Relaxed structures from a DFT study of interstitial Cu in BeO (P63mc)

They can include metastable forms and reference structures, such as a clean host or a free molecule. Learned potentials proposed many of the starting structures, and made any amorphous part.

A periodic cell (Be52CuO52, net moment 1 μB), relaxed in HSE06:
105
Lattice="6.7271 6.991 0 -2.6908 9.3213 0 4.0363 2.3303 8.741" pbc="T T T"
Be 1.341 3.899 0.005
Be -1.344 8.53 0.015
Be 0.003 10.895 0.005
Be 1.352 13.216 -0.001
Be -0.045 1.576 0.057
O 1.342 3.89 1.648
O 4.047 3.891 1.647
O 0.059 6.244 1.557
O 2.712 6.213 1.629
O 5.37 6.236 1.6
O 1.358 8.543 1.618
O 4.029 8.541 1.617
O -1.316 8.552 1.627
O 5.381 10.833 1.568
O 0.005 10.89 1.642
O 2.688 10.876 1.634
O 4.046 13.206 1.637
O 6.715 8.548 1.672
Be 1.331 10.084 2.136
Be 4.044 10.087 2.129
Be 5.497 12.378 2.06
Be 4.035 14.841 2.135
Be 2.69 3.119 2.179
Be 1.373 5.443 2.173
Be 4.054 5.444 2.17
Be 0.019 7.763 2.15
Be 2.698 7.764 2.161
Be 5.367 7.779 2.185
Be -1.339 10.111 2.181
Be 6.723 10.1 2.205
Be 2.691 12.426 2.182
O 5.87 12.2 3.571
O 4.022 15.119 3.716
O 2.671 3.116 3.828
O 1.486 5.44 3.827
O 4.078 5.439 3.827
O 0.025 7.757 3.803
O 2.7 7.766 3.818
O 5.344 7.817 3.828
O 8.115 7.816 3.826
O 1.295 10.034 3.793
O 6.748 10.035 3.841
O 4.014 10.064 3.768
O 2.511 12.312 3.849
Cu 4.559 13.414 4.015
Be 2.616 10.727 4.194
Be 1.334 3.876 4.347
Be 1.343 8.508 4.344
Be 4.031 8.554 4.347
Be 5.371 10.915 4.349
Be 6.862 13.167 4.322
Be 5.403 15.612 4.346
Be 3.981 3.895 4.366
Be 2.752 6.222 4.361
Be 5.374 6.278 4.358
Be 6.731 8.538 4.357
Be -0.002 10.899 4.353
Be 3.51 12.199 5.131
O 3.993 3.904 6.045
O 2.694 6.233 6.016
O 5.371 6.232 6.014
O 6.737 8.531 6.013
O 1.348 8.562 5.999
O 4.028 8.568 6.006
O 9.427 8.554 6.009
O 5.416 10.851 6.046
O 8.067 10.879 6.007
O 2.723 10.957 5.977
O 6.721 13.203 5.994
O 5.373 15.527 6.007
O 3.888 13.191 6.289
Be 2.69 7.782 6.541
Be 5.385 7.779 6.537
Be 8.072 7.761 6.542
Be 1.33 10.104 6.536
Be 4.071 10.1 6.548
Be 6.744 10.082 6.546
Be 8.068 12.43 6.536
Be 6.72 14.757 6.533
Be 2.657 3.118 6.552
Be 4.027 5.467 6.555
Be 5.382 12.421 6.562
Be 4.005 14.786 6.58
Be 2.529 12.512 6.792
O 4.042 5.439 8.195
O 6.728 5.467 8.23
O 2.693 7.777 8.183
O 5.391 7.772 8.177
O 8.08 7.768 8.184
O 4.033 10.118 8.173
O 6.733 10.09 8.194
O 9.407 10.108 8.195
O 5.389 12.432 8.216
O 8.065 12.428 8.177
O 6.728 14.762 8.187
O 8.079 17.096 8.178
O 2.634 12.427 8.323
Be 6.735 8.543 8.726
Be 4.058 8.559 8.691
Be 9.41 8.555 8.715
Be 5.391 10.875 8.719
Be 8.062 10.875 8.722
Be 6.73 13.211 8.726
Be 9.415 13.198 8.696
Be 8.073 15.536 8.725

A periodic cell (Be52CuO52, charge -1), relaxed in HSE06:
105
Lattice="6.7271 6.991 0 -2.6908 9.3213 0 4.0363 2.3303 8.741" pbc="T T T"
Be 0.031 6.229 0.01
Be -1.268 8.527 0.038
Be 5.429 10.845 0.009
Be 4.2 13.078 0.261
O 1.351 3.916 1.615
O 4.07 3.911 1.624
O 5.402 6.235 1.635
O 1.362 8.573 1.648
O 4.046 8.562 1.632
O 6.732 8.56 1.61
O 0.014 10.91 1.631
O 2.699 10.895 1.642
O 0.009 6.236 1.667
O 2.688 6.248 1.653
O -1.291 8.572 1.677
O 5.41 10.874 1.654
O 4.072 13.139 1.797
Be 2.706 3.165 2.129
Be -1.349 10.116 2.148
Be 1.363 5.465 2.181
Be 4.059 5.48 2.154
Be 0.026 7.795 2.205
Be 2.703 7.793 2.183
Be 5.393 7.774 2.165
Be 1.349 10.119 2.187
Be 4.059 10.103 2.172
Be 6.754 10.101 2.176
Be 2.684 12.435 2.216
Be 4.054 14.783 2.168
Be 5.432 12.407 2.254
O 2.705 3.215 3.723
O 8.025 7.773 3.741
O 1.353 5.481 3.822
O 4.049 5.48 3.81
O 0.011 7.791 3.844
O 2.696 7.798 3.828
O 5.373 7.793 3.805
O 1.342 10.127 3.839
O 4.069 10.11 3.798
O 6.749 10.131 3.811
O 2.689 12.472 3.824
O 4.039 14.786 3.82
O 5.405 12.439 3.865
Be -0.126 10.991 4.236
Be 4.036 3.929 4.334
Be 5.388 6.256 4.349
Be 2.757 10.927 4.336
Be 5.372 15.584 4.334
Be 1.348 3.922 4.369
Be 2.706 6.241 4.358
Be 1.356 8.562 4.404
Be 4.044 8.565 4.366
Be 6.721 8.578 4.414
Be 5.408 10.884 4.385
Be 4.045 13.246 4.366
Be 6.74 13.224 4.366
O 8.86 8.951 5.677
O 2.989 11.058 5.905
O 4.042 3.93 5.985
O 2.73 6.205 6.014
O 5.377 6.25 6.005
O 1.375 8.316 6.05
O 3.989 8.57 6.018
O 6.534 8.639 5.982
O 5.416 10.921 6.02
O 8.011 11.053 6.017
O 6.694 13.207 6.01
O 4.066 13.304 6.015
O 5.373 15.556 5.968
Cu 1.211 10.741 6.212
Be 6.648 14.702 6.436
Be 2.578 3.237 6.49
Be 4.061 5.452 6.533
Be 5.366 7.816 6.538
Be 4.09 10.127 6.539
Be 6.726 10.111 6.524
Be 5.371 12.446 6.538
Be 2.757 12.501 6.533
Be 4.043 14.842 6.533
Be 2.739 7.721 6.564
Be 8.528 7.729 6.641
Be 8.066 12.509 6.559
Be 7.591 16.213 7.329
O 4.065 5.43 8.188
O 6.747 5.464 8.196
O 2.749 7.72 8.249
O 5.37 7.786 8.207
O 4.091 10.111 8.204
O 6.738 10.134 8.202
O 9.419 10.12 8.167
O 2.713 12.423 8.196
O 5.403 12.47 8.2
O 8.088 12.465 8.216
O 6.796 14.837 8.197
O 7.999 7.801 8.265
Be 9.45 8.507 8.617
O 8.249 16.9 8.567
Be 4.047 3.876 8.706
Be 5.392 6.241 8.718
Be 6.707 8.58 8.724
Be 5.413 10.903 8.733
Be 8.08 10.882 8.727
Be 4.05 13.231 8.727
Be 6.749 13.223 8.738
Be 5.376 15.593 8.738

A periodic cell (Be52CuO52, charge -2, net moment 1 μB), relaxed in HSE06:
105
Lattice="6.7271 6.991 0 -2.6908 9.3213 0 4.0363 2.3303 8.741" pbc="T T T"
Be 1.387 3.912 0.002
Be 0.045 6.212 0.024
Be -1.361 8.53 0.018
Be 1.349 8.557 0.008
Be 0.023 10.867 0.029
Be 2.737 10.856 0.028
Be 5.406 10.859 0.023
Be 4.06 13.225 0.011
Be 2.863 6.282 0.058
Be 4.086 8.367 0.064
O 4.226 6.884 0.54
Cu 5.482 6.205 1.598
O 1.35 3.87 1.686
O 4.013 3.915 1.665
O -0.009 6.204 1.686
O -1.2 8.522 1.683
O 6.718 8.548 1.669
O 1.4 8.558 1.674
O 0.004 10.866 1.684
O 2.677 10.938 1.681
O 5.415 10.872 1.69
O 4.121 13.115 1.675
O 2.523 6.193 1.822
O 3.995 8.736 1.811
Be 2.69 3.095 2.192
Be 0.101 7.755 2.202
Be 2.738 7.771 2.247
Be -1.353 10.064 2.2
Be 1.369 10.105 2.197
Be 6.749 10.095 2.197
Be 5.425 12.388 2.216
Be 2.702 12.491 2.192
Be 1.277 5.414 2.255
Be 4.018 10.207 2.251
Be 4.305 14.609 2.303
Be 3.792 5.413 2.355
Be 5.3 8.038 2.384
Be 5.416 6.221 3.722
O 2.708 3.098 3.845
O 8.086 7.75 3.85
O 1.374 10.097 3.848
O 6.748 10.104 3.849
O 2.719 12.448 3.841
O 1.329 5.424 3.905
O 3.965 5.403 3.934
O 0.066 7.748 3.85
O 2.723 7.775 3.912
O 4.046 10.151 3.901
O 5.417 12.415 3.874
O 4.164 14.68 3.914
O 5.395 7.886 3.959
Be 1.354 3.885 4.386
Be 4.077 3.888 4.387
Be 1.382 8.534 4.392
Be 6.753 8.563 4.417
Be 0.02 10.867 4.354
Be 2.71 10.904 4.388
Be 5.403 10.882 4.406
Be 4.072 13.185 4.434
Be 6.747 13.194 4.423
Be 5.436 15.496 4.383
Be 2.687 6.219 4.453
Be 4.043 8.577 4.464
O 4.13 3.908 5.973
O 1.371 8.522 6.02
O 6.757 8.565 6.016
O 2.72 10.891 6.016
O 5.388 10.888 6.027
O 8.091 10.883 5.999
O 5.432 15.464 5.969
O 6.759 17.861 5.981
O 2.711 6.215 6.082
O 4.049 8.561 6.089
O 4.069 13.182 6.063
O 6.754 13.189 6.064
O 5.431 6.232 6.17
Be 2.766 3.176 6.435
Be 8.064 7.69 6.434
Be 1.395 10.079 6.505
Be 4.118 5.469 6.572
Be 5.431 7.748 6.608
Be 2.719 7.764 6.605
Be 4.055 10.106 6.595
Be 6.735 10.111 6.557
Be 2.722 12.432 6.582
Be 5.406 12.426 6.6
Be 8.106 12.408 6.62
Be 6.757 14.742 6.58
Be 4.04 14.765 6.568
O 8.054 7.529 7.949
O 9.613 10.25 7.952
O 6.635 10.178 8.127
O 8.141 17.053 8.087
O 6.753 5.392 8.25
O 4.082 5.466 8.249
O 2.723 7.761 8.236
O 4.039 10.106 8.233
O 2.739 12.42 8.233
O 5.401 12.443 8.243
O 8.104 12.418 8.249
O 6.776 14.725 8.226
O 5.425 7.796 8.265
Be 9.298 8.611 8.287
Be 4.08 3.901 8.712
Be 5.411 15.501 8.712

A periodic cell (Be52CuO52, charge -3), relaxed in HSE06:
105
Lattice="6.7271 6.991 0 -2.6908 9.3213 0 4.0363 2.3303 8.741" pbc="T T T"
Be 1.39 3.899 0.003
Be 0.063 6.232 0.006
Be 4.079 8.357 0.039
Be -0.01 10.829 0.032
Be 2.725 10.847 0.022
Be 5.407 10.858 0.021
Be 2.871 6.273 0.053
Be -1.97 8.658 0.29
O 4.204 6.888 0.551
Cu 5.548 6.274 1.563
O 1.362 3.876 1.69
O 4.035 3.929 1.659
O 0.004 6.197 1.686
O 1.44 8.555 1.672
O 6.726 8.605 1.712
O 0.015 10.874 1.689
O 2.684 10.944 1.678
O 5.413 10.896 1.692
O 4.115 13.154 1.657
O 2.532 6.189 1.835
O -1.117 8.533 1.752
O 4.02 8.746 1.814
Be 2.71 3.108 2.185
Be 0.145 7.747 2.189
Be 2.767 7.765 2.23
Be -1.338 10.073 2.22
Be 1.379 10.099 2.187
Be 6.754 10.127 2.211
Be 4.026 10.215 2.248
Be 5.421 12.416 2.205
Be 2.711 12.504 2.182
Be 1.289 5.414 2.253
Be 4.342 14.67 2.282
Be 3.849 5.46 2.353
Be 5.319 8.059 2.397
Be 5.39 6.22 3.689
O 2.714 3.098 3.84
O 1.381 10.092 3.84
O 2.721 12.45 3.832
O 1.327 5.426 3.904
O 0.077 7.737 3.854
O 2.738 7.768 3.902
O 8.09 7.759 3.864
O 6.747 10.115 3.859
O 4.05 10.153 3.895
O 5.409 12.426 3.869
O 4.151 14.69 3.905
O 3.959 5.395 3.952
O 5.401 7.885 3.966
Be 0.027 10.867 4.349
Be 1.356 3.889 4.377
Be 4.08 3.887 4.389
Be 1.39 8.518 4.374
Be 6.757 8.563 4.425
Be 2.719 10.905 4.386
Be 5.398 10.89 4.408
Be 4.064 13.196 4.433
Be 6.745 13.193 4.422
Be 5.436 15.494 4.376
Be 2.689 6.213 4.451
Be 4.047 8.574 4.466
O 4.129 3.894 5.974
O 1.375 8.488 5.984
O 6.762 8.558 6.022
O 2.729 10.886 5.999
O 5.39 10.886 6.016
O 8.085 10.885 5.977
O 5.43 15.458 5.968
O 6.764 17.861 5.964
O 2.71 6.2 6.081
O 4.052 8.544 6.078
O 4.057 13.175 6.069
O 6.746 13.178 6.061
O 5.429 6.221 6.186
Be 2.753 3.175 6.415
Be 8.083 7.689 6.45
Be 1.415 10.05 6.462
Be 6.732 10.113 6.549
Be 4.117 5.454 6.584
Be 5.433 7.739 6.617
Be 2.727 7.753 6.599
Be 4.055 10.091 6.641
Be 2.709 12.401 6.612
Be 5.395 12.413 6.604
Be 8.102 12.403 6.619
Be 6.758 14.732 6.569
Be 4.037 14.755 6.578
O 9.553 10.306 7.923
O 8.082 7.522 7.961
O 1.44 9.947 7.981
O 6.661 10.192 8.107
O 2.739 7.734 8.227
O 4.135 10.038 8.206
O 5.385 12.432 8.242
O 8.096 12.428 8.246
O 6.773 14.704 8.214
O 6.753 5.373 8.257
O 4.076 5.461 8.261
O 5.452 7.773 8.27
Be 9.347 8.668 8.334
O 2.676 12.414 8.256
Be 4.038 3.884 8.738
Be 5.369 10.854 8.727
Be 5.416 15.493 8.708
Be 8.118 15.527 8.711

A periodic cell (Be52CuO52, charge -4, net moment 1 μB), relaxed in HSE06:
105
Lattice="6.7271 6.991 0 -2.6908 9.3213 0 4.0363 2.3303 8.741" pbc="T T T"
Be 1.347 3.845 0
Be 1.371 13.216 0.02
Be 4.099 13.242 0.008
Be 5.447 6.349 0.052
Be 5.386 10.592 0.129
Be -1.814 9.021 0.296
O 4.974 9.201 0.796
Cu 6.558 8.398 1.504
O 0.135 10.805 1.641
O 2.804 10.814 1.605
O 1.43 3.924 1.66
O 5.261 6.061 1.741
O 0.056 6.243 1.672
O 2.673 6.172 1.677
O -1.271 8.45 1.718
O 1.368 8.513 1.669
O 1.356 13.115 1.667
O 4.049 13.231 1.665
O 5.523 11.08 1.755
Be 4.265 9.859 2.057
Be 2.688 3.024 2.161
Be 3.971 5.331 2.206
Be 1.354 5.427 2.173
Be 0.038 7.752 2.177
Be -1.217 10.026 2.223
Be 1.474 10.049 2.166
Be 2.759 12.361 2.157
Be 5.421 12.517 2.205
Be 4.02 14.788 2.215
Be 6.785 10.253 2.292
Be 2.554 7.653 2.353
O 3.857 8.338 2.433
Be 5.142 7.502 2.517
Be 6.706 8.514 3.635
O 2.708 3.056 3.822
O 1.335 5.403 3.833
O 1.409 10.057 3.824
O 2.724 12.397 3.813
O 4.012 5.387 3.86
O 8.166 7.707 3.864
O -0.018 7.768 3.859
O 4.104 10.14 3.925
O 6.748 10.167 3.915
O 5.4 12.467 3.854
O 4.038 14.741 3.865
O 2.491 7.644 4.021
O 5.375 7.639 4.1
Be 3.987 8.51 4.2
Be 4.061 3.838 4.317
Be 0.038 10.812 4.347
Be 4.07 13.198 4.348
Be 1.346 3.862 4.357
Be 2.661 6.155 4.417
Be 2.758 10.822 4.36
Be 5.405 10.88 4.41
Be 6.724 13.22 4.353
Be 5.379 15.532 4.401
Be 5.398 6.145 4.471
Be 1.298 8.525 4.455
O 4.087 3.851 5.926
O 8.084 10.891 5.947
O 6.761 17.799 5.947
O 2.722 6.186 6.008
O 4.032 8.519 6.05
O 2.713 10.83 5.991
O 5.421 10.894 6.048
O 4.089 13.204 5.965
O 6.712 13.246 5.959
O 5.423 6.15 6.066
O 1.331 8.552 6.088
O 5.385 15.528 6.051
O 6.757 8.547 6.207
Be 2.696 3.05 6.335
Be 2.779 12.37 6.431
Be 8.063 12.474 6.434
Be 4.058 5.432 6.51
Be 5.415 7.784 6.545
Be 2.726 7.762 6.604
Be 8.067 7.786 6.587
Be 1.375 10.108 6.602
Be 4.08 10.051 6.601
Be 6.751 10.066 6.553
Be 5.412 12.421 6.553
Be 4.064 14.736 6.585
Be 6.731 14.772 6.591
O 9.397 10.02 7.841
O 7.974 12.562 7.948
O 2.856 12.408 7.968
O 4.09 5.438 8.078
O 6.768 5.416 8.221
O 5.413 7.721 8.237
O 2.71 7.801 8.22
O 4.221 10.021 8.171
O 6.824 10.137 8.249
O 5.417 12.432 8.191
O 6.737 14.789 8.227
O 8.073 17.133 8.235
Be 4.102 3.788 8.326
O 8.107 7.762 8.257
Be 8.221 10.967 8.4
Be 4.065 8.555 8.722
Be 6.757 8.55 8.729
Be 5.428 10.842 8.732
Be 4.063 13.169 8.72
Be 6.757 13.21 8.697

A periodic cell (Be52CuO52, charge -5), relaxed in HSE06:
105
Lattice="6.7271 6.991 0 -2.6908 9.3213 0 4.0363 2.3303 8.741" pbc="T T T"
Be 1.375 13.215 0.017
Be 4.1 13.227 0.044
Be 5.544 6.422 0.146
Be 5.4 10.554 0.153
Be -1.783 8.986 0.28
O 4.977 9.158 0.819
Cu 6.55 8.269 1.538
O 1.455 3.942 1.649
O 0.199 10.807 1.636
O 2.821 10.781 1.602
O 4.051 13.126 1.621
O 5.13 6.014 1.742
O 0.046 6.24 1.661
O 2.641 6.172 1.681
O -1.182 8.506 1.693
O 1.384 8.502 1.667
O 5.568 11.039 1.748
O 1.342 13.086 1.662
Be 4.265 9.858 2.052
Be 2.783 12.368 2.131
Be 2.691 3.01 2.152
Be 3.91 5.28 2.215
Be 1.331 5.426 2.17
Be 0.048 7.742 2.178
Be 1.504 10.035 2.168
Be -1.153 10.096 2.214
Be 6.852 10.176 2.22
Be 5.393 12.499 2.168
Be 3.983 15.453 2.247
Be 2.547 7.643 2.358
Be 5.079 7.458 2.547
O 3.835 8.356 2.459
Be 6.693 8.441 3.619
O 2.711 3.05 3.822
O 1.319 5.389 3.833
O 1.421 10.054 3.831
O 2.722 12.406 3.804
O 5.394 12.469 3.839
O 3.986 5.374 3.873
O 8.196 7.718 3.877
O -0.021 7.761 3.861
O 4.099 10.149 3.931
O 6.744 10.127 3.884
O 4.032 14.813 3.855
O 2.473 7.629 4.028
O 5.305 7.648 4.157
Be 3.959 8.519 4.206
Be 1.332 3.836 4.344
Be 4.06 3.834 4.315
Be 4.067 13.239 4.287
Be 6.714 13.211 4.345
Be 2.644 6.141 4.421
Be 0.053 10.817 4.36
Be 2.762 10.84 4.363
Be 5.416 10.874 4.382
Be 5.383 15.542 4.402
Be 5.38 6.15 4.484
Be 1.29 8.521 4.458
O 4.086 3.851 5.923
O 8.082 10.878 5.94
O 4.087 13.211 5.942
O 2.713 6.18 6.01
O 2.712 10.839 5.995
O 5.427 10.89 6.035
O 6.713 13.236 5.958
O 5.386 15.527 6.049
O 6.765 17.801 5.958
O 5.415 6.143 6.075
O 1.324 8.55 6.085
O 4.012 8.529 6.064
O 6.752 8.541 6.202
Be 2.706 3.048 6.348
Be 2.775 12.383 6.428
Be 8.061 12.461 6.439
Be 4.05 5.428 6.512
Be 5.404 7.784 6.539
Be 6.751 10.057 6.55
Be 5.406 12.418 6.537
Be 2.716 7.763 6.613
Be 8.064 7.784 6.609
Be 1.372 10.105 6.617
Be 4.079 10.056 6.598
Be 4.064 14.733 6.578
Be 6.727 14.768 6.592
O 9.421 10.035 7.849
O 2.854 12.42 7.97
O 7.986 12.539 7.958
O 4.086 5.453 8.074
O 6.765 5.407 8.212
O 5.409 7.722 8.23
O 8.086 7.743 8.246
O 2.714 7.8 8.209
O 4.229 10.024 8.164
O 6.828 10.128 8.244
O 5.421 12.423 8.178
O 6.725 14.769 8.212
O 8.085 17.114 8.23
Be 4.147 3.842 8.394
Be 8.233 10.947 8.407
Be 5.389 6.177 8.738
Be 6.764 8.535 8.729
Be 4.059 8.551 8.717
Be 5.436 10.836 8.731
Be 4.072 13.169 8.722
Be 6.764 13.202 8.698

A periodic cell (Be52CuO52, charge +3, net moment 2 μB), relaxed in DD-RSH-CAM:
105
Lattice="6.7271 6.991 0 -2.6908 9.3213 0 4.0363 2.3303 8.741" pbc="T T T"
Be 1.367 3.893 0.022
Be 0.03 6.175 0.021
Be 2.691 6.226 0.02
Be 1.404 8.553 0.025
Be 2.697 10.883 0.028
Be 5.372 10.892 0.021
Be 1.35 13.196 0.024
Be 4.007 8.585 0.051
Be 0.043 10.905 0.061
Be 4.028 13.166 0.059
Cu 6.59 7.081 0.681
O -1.39 8.581 1.618
O 1.35 3.874 1.67
O 4.045 3.905 1.677
O 0.009 6.223 1.663
O 2.711 6.221 1.662
O 1.35 8.548 1.67
O 4.049 8.553 1.686
O 0.007 10.886 1.702
O 2.696 10.882 1.679
O 5.396 10.874 1.659
O 4.038 13.209 1.687
O 5.437 6.274 1.861
O 6.716 8.479 1.865
Be 2.7 3.131 2.203
Be 1.358 5.439 2.195
Be 4.026 5.451 2.2
Be 0.074 7.729 2.222
Be 2.699 7.772 2.21
Be 1.369 10.099 2.21
Be 4.047 10.115 2.21
Be 6.726 10.123 2.201
Be 2.69 12.424 2.205
Be 5.401 12.42 2.21
Be -1.272 10.166 2.343
Be 4.019 14.667 2.336
Be 5.29 7.834 2.421
O 1.352 5.447 3.838
O 0.006 7.769 3.838
O 2.692 7.779 3.85
O 6.737 10.107 3.848
O 2.711 3.11 3.908
O 4.044 5.443 3.873
O 8.106 7.768 3.928
O 1.353 10.104 3.876
O 4.048 10.105 3.856
O 2.697 12.439 3.875
O 5.394 12.429 3.852
O 4.061 14.744 3.904
O 5.359 7.792 3.966
Be 4.061 3.91 4.307
Be 2.72 10.872 4.345
Be 1.325 3.915 4.357
Be 2.679 6.235 4.369
Be 5.396 6.225 4.412
Be 1.352 8.533 4.372
Be 4.011 8.562 4.429
Be 6.716 8.578 4.411
Be 0.026 10.869 4.354
Be 5.396 10.883 4.382
Be 4.069 13.191 4.4
Be 6.734 13.201 4.385
Be 5.404 15.508 4.41
O 5.41 6.238 6.04
O 2.676 6.252 6.018
O 1.344 8.552 6.035
O 6.712 8.568 6.039
O 2.728 10.862 6.017
O 5.404 10.883 6.036
O 8.065 10.902 6.013
O 4.051 13.188 6.05
O 6.733 13.215 6.043
O 5.376 15.501 6.036
O 4.026 8.549 6.06
O 4.057 3.91 6.165
O 9.421 8.54 6.162
Be 2.637 3.16 6.361
Be 4.038 5.635 6.498
Be 7.916 7.672 6.501
Be 1.445 10.055 6.458
Be 4.106 10.077 6.535
Be 2.783 12.373 6.461
Be 2.681 7.787 6.584
Be 5.377 7.791 6.581
Be 6.729 10.118 6.576
Be 5.411 12.427 6.582
Be 8.065 12.46 6.572
Be 4.038 14.736 6.583
Be 6.73 14.749 6.582
Be 4.059 4.031 7.834
Be 9.314 8.472 7.833
O 4.04 5.516 8.143
O 8.025 7.733 8.142
O 6.727 5.418 8.235
O 2.681 7.794 8.236
O 5.398 7.764 8.229
O 4.131 10.061 8.191
O 6.766 10.109 8.229
O 9.432 10.105 8.155
O 2.654 12.397 8.216
O 5.38 12.431 8.243
O 8.08 12.433 8.228
O 6.735 14.773 8.235
O 8.089 17.152 8.211
Be 2.9 10.763 8.65

A periodic cell (Be52CuO52, charge +2, net moment 1 μB), relaxed in DD-RSH-CAM:
105
Lattice="6.7271 6.991 0 -2.6908 9.3213 0 4.0363 2.3303 8.741" pbc="T T T"
Be 1.363 3.888 0.023
Be 0.027 6.183 0.025
Be 2.694 6.227 0.02
Be 1.395 8.553 0.027
Be 4.015 8.579 0.018
Be 0.02 10.896 0.049
Be 2.694 10.887 0.025
Be 5.371 10.891 0.019
Be 1.351 13.201 0.025
Be 4.027 13.193 0.048
Cu 6.522 7.112 0.7
O 1.354 3.873 1.669
O 4.046 3.898 1.676
O 0.019 6.211 1.662
O 2.716 6.217 1.661
O -1.296 8.529 1.67
O 1.369 8.547 1.669
O 4.061 8.545 1.673
O 0.009 10.879 1.696
O 2.701 10.882 1.675
O 5.397 10.871 1.656
O 4.044 13.211 1.684
O 5.415 6.243 1.919
O 6.728 8.506 1.912
Be 2.701 3.122 2.201
Be 1.362 5.438 2.192
Be 4.049 5.453 2.218
Be 0.049 7.746 2.216
Be 2.707 7.768 2.201
Be 1.37 10.096 2.204
Be 4.054 10.107 2.2
Be 6.731 10.094 2.213
Be 2.696 12.43 2.202
Be 5.406 12.419 2.203
Be -1.282 10.136 2.329
Be 4.04 14.69 2.326
Be 5.311 7.819 2.425
O 1.355 5.449 3.836
O 2.702 7.777 3.85
O 2.71 3.104 3.9
O 4.036 5.432 3.897
O 0.019 7.764 3.855
O 8.113 7.761 3.934
O 1.356 10.101 3.871
O 4.048 10.102 3.853
O 6.734 10.117 3.864
O 2.699 12.438 3.87
O 5.394 12.429 3.852
O 4.071 14.741 3.913
O 5.358 7.793 3.978
Be 4.058 3.901 4.334
Be 2.718 10.872 4.348
Be 1.324 3.916 4.352
Be 2.683 6.231 4.37
Be 5.398 6.22 4.404
Be 1.358 8.53 4.371
Be 4.016 8.562 4.432
Be 6.723 8.576 4.401
Be 0.027 10.865 4.365
Be 5.395 10.884 4.381
Be 4.069 13.193 4.399
Be 6.737 13.204 4.38
Be 5.411 15.506 4.41
O 5.411 6.238 6.041
O 2.675 6.252 6.02
O 1.35 8.549 6.034
O 6.714 8.57 6.038
O 2.727 10.863 6.013
O 5.391 10.885 6.038
O 8.045 10.915 5.987
O 4.055 13.19 6.047
O 6.73 13.217 6.041
O 5.379 15.502 6.04
O 4.061 3.914 6.141
O 9.419 8.532 6.143
O 4.025 8.553 6.066
Be 2.613 3.173 6.385
Be 4.04 5.618 6.492
Be 7.931 7.682 6.495
Be 1.448 10.053 6.487
Be 2.788 12.372 6.49
Be 2.684 7.786 6.587
Be 5.379 7.792 6.58
Be 4.091 10.085 6.553
Be 6.72 10.122 6.567
Be 5.407 12.43 6.583
Be 8.06 12.462 6.565
Be 4.04 14.739 6.581
Be 6.733 14.752 6.581
Be 4.044 4.01 7.838
Be 9.323 8.496 7.832
O 9.368 10.143 8.026
O 4.036 5.508 8.138
O 8.029 7.741 8.138
O 6.728 5.423 8.232
O 2.682 7.793 8.236
O 5.398 7.765 8.228
O 4.108 10.073 8.204
O 6.752 10.111 8.22
O 2.666 12.409 8.189
O 5.379 12.435 8.24
O 8.072 12.441 8.22
O 6.734 14.776 8.232
O 8.083 17.14 8.189
Be 2.872 10.784 8.718

A periodic cell (Be52CuO52, charge +1), relaxed in DD-RSH-CAM:
105
Lattice="6.7271 6.991 0 -2.6908 9.3213 0 4.0363 2.3303 8.741" pbc="T T T"
Be 1.376 3.916 0.011
Be 0.023 6.212 0.011
Be 2.707 6.233 0.01
Be 1.388 8.558 0.016
Be 4.037 8.568 0.001
Be 0.037 10.894 0.012
Be 2.707 10.886 0.016
Be 5.387 10.9 0.011
Be 1.366 13.213 0.012
Be 4.05 13.198 0.002
Cu 6.237 6.708 0.675
O 1.36 3.896 1.66
O 4.037 3.895 1.665
O 0.013 6.221 1.655
O 2.704 6.218 1.657
O -1.318 8.549 1.671
O 4.059 8.548 1.665
O 1.367 8.554 1.663
O 6.739 8.568 1.666
O 0.015 10.881 1.666
O 2.703 10.887 1.665
O 5.393 10.888 1.656
O 4.043 13.226 1.666
Be 2.7 3.115 2.193
Be 1.356 5.451 2.191
O 5.333 6.189 2.154
Be 0.03 7.762 2.196
Be 2.708 7.767 2.196
Be -1.315 10.12 2.216
Be 1.365 10.106 2.194
Be 4.049 10.113 2.193
Be 6.738 10.128 2.196
Be 2.695 12.442 2.194
Be 5.396 12.435 2.194
Be 3.998 5.422 2.286
Be 5.32 7.799 2.363
Be 4.029 14.694 2.362
O 1.345 5.453 3.839
O 0.017 7.77 3.837
O 2.71 7.773 3.844
O 4.045 10.111 3.841
O 6.737 10.115 3.837
O 2.705 12.445 3.843
O 5.393 12.43 3.845
O 2.696 3.099 3.864
O 3.983 5.414 3.933
O 5.381 7.833 3.943
O 8.082 7.77 3.87
O 1.351 10.107 3.861
O 4.088 14.727 3.941
Be 0.006 10.878 4.34
Be 2.717 10.896 4.349
Be 1.341 3.91 4.352
Be 4.049 3.888 4.384
Be 2.681 6.219 4.404
Be 5.376 6.216 4.37
Be 1.363 8.528 4.352
Be 4.028 8.572 4.416
Be 6.727 8.582 4.39
Be 5.394 10.886 4.372
Be 4.061 13.187 4.417
Be 6.734 13.208 4.375
Be 5.41 15.517 4.392
O 4.072 3.902 6.02
O 5.397 6.23 6.041
O 1.363 8.525 5.993
O 6.719 8.568 6.021
O 2.733 10.887 5.997
O 5.403 10.885 6.027
O 8.068 10.912 5.993
O 6.732 13.218 6.032
O 5.391 15.52 6.023
O 2.693 6.227 6.05
O 9.419 8.547 6.121
O 4.031 8.562 6.053
O 4.052 13.196 6.052
Be 1.476 10.035 6.448
Be 2.7 3.255 6.457
Be 4.057 5.474 6.545
Be 7.941 7.694 6.481
Be 2.718 12.435 6.549
Be 2.703 7.764 6.572
Be 5.373 7.779 6.563
Be 4.079 10.108 6.551
Be 6.738 10.122 6.558
Be 5.4 12.434 6.573
Be 8.071 12.459 6.567
Be 4.037 14.747 6.565
Be 6.741 14.755 6.562
Be 9.354 8.507 7.749
O 8.052 7.757 8.12
O 9.405 10.181 8.066
O 8.14 17.041 8.061
O 6.747 5.447 8.221
O 4.061 5.484 8.205
O 2.704 7.779 8.22
O 5.402 7.786 8.215
O 4.092 10.103 8.205
O 6.754 10.112 8.21
O 2.72 12.441 8.207
O 5.405 12.437 8.225
O 8.082 12.445 8.22
O 6.744 14.77 8.215
Be 4.097 4 8.698
Be 2.822 10.87 8.704
